Relaxed structures: WMoSe4

One point defect at a time was put into WMoSe4: Se-on-Mo antisite; W-on-Mo antisite. The perfect cell has 24 atoms. Its lattice was held, and the atoms relaxed.

A neutral Se-on-Mo antisite in WMoSe4 (Pmmn), 24-atom cell, spin-polarized, relaxed in r2SCAN+D3(BJ) (VASP):
{"group": "Amm2", "cell": {"a": 13.037, "b": 6.602, "c": 11.439}, "sites": [["Mo", "2b", 0.5, 0, 0.0463], ["Mo", "4d", 0, 0.2499, 0.461], ["Se", "2b", 0.5, 0, 0.4781], ["Se", "4c", 0.1272, 0, 0.0442], ["Se", "4c", 0.1275, 0, 0.5441], ["Se", "4c", 0.374, 0, 0.7111], ["Se", "4c", 0.3742, 0, 0.2131], ["Se", "8f", 0.1274, 0.2498, 0.7938], ["Se", "8f", 0.365, 0.2306, 0.9598], ["W", "2a", 0, 0, 0.2104], ["W", "2a", 0, 0, 0.7101], ["W", "4e", 0.5, 0.239, 0.7968]]}

A neutral Se-on-Mo antisite in WMoSe4 (Pmmn), 24-atom cell, spin-polarized, relaxed in rev-vdW-DF2 (VASP):
{"group": "Amm2", "cell": {"a": 13.054, "b": 6.606, "c": 11.445}, "sites": [["Mo", "2b", 0.5, 0, 0.0478], ["Mo", "4d", 0, 0.25, 0.4609], ["Se", "2b", 0.5, 0, 0.4787], ["Se", "4c", 0.1285, 0, 0.0442], ["Se", "4c", 0.1288, 0, 0.5439], ["Se", "4c", 0.3725, 0, 0.7096], ["Se", "4c", 0.3726, 0, 0.2138], ["Se", "8f", 0.129, 0.2497, 0.794], ["Se", "8f", 0.3631, 0.229, 0.9596], ["W", "2a", 0, 0, 0.2107], ["W", "2a", 0, 0, 0.7103], ["W", "4e", 0.5, 0.2386, 0.7965]]}

A neutral W-on-Mo antisite in WMoSe4 (Pmmn), 24-atom cell, relaxed in r2SCAN+D3(BJ) (VASP):
{"group": "Amm2", "cell": {"a": 13.037, "b": 6.602, "c": 11.439}, "sites": [["Mo", "2b", 0.5, 0, 0.0417], ["Mo", "4d", 0, 0.25, 0.9589], ["Se", "4c", 0.1275, 0, 0.0418], ["Se", "4c", 0.1275, 0, 0.5417], ["Se", "4c", 0.3724, 0, 0.2084], ["Se", "4c", 0.3727, 0, 0.7083], ["Se", "8f", 0.1273, 0.25, 0.2916], ["Se", "8f", 0.3724, 0.2499, 0.4583], ["W", "2a", 0, 0, 0.2078], ["W", "2a", 0, 0, 0.7078], ["W", "2b", 0.5, 0, 0.541], ["W", "4e", 0.5, 0.2491, 0.292]]}

A neutral W-on-Mo antisite in WMoSe4 (Pmmn), 24-atom cell, relaxed in rev-vdW-DF2 (VASP):
{"group": "Amm2", "cell": {"a": 13.054, "b": 6.606, "c": 11.445}, "sites": [["Mo", "2b", 0.5, 0, 0.0416], ["Mo", "4d", 0, 0.25, 0.9588], ["Se", "4c", 0.1289, 0, 0.0416], ["Se", "4c", 0.1289, 0, 0.5416], ["Se", "4c", 0.3709, 0, 0.2082], ["Se", "4c", 0.3711, 0, 0.7083], ["Se", "8f", 0.1287, 0.25, 0.2918], ["Se", "8f", 0.371, 0.2498, 0.9584], ["W", "2a", 0, 0, 0.2078], ["W", "2a", 0, 0, 0.7078], ["W", "2b", 0.5, 0, 0.5411], ["W", "4e", 0.5, 0.2492, 0.2919]]}
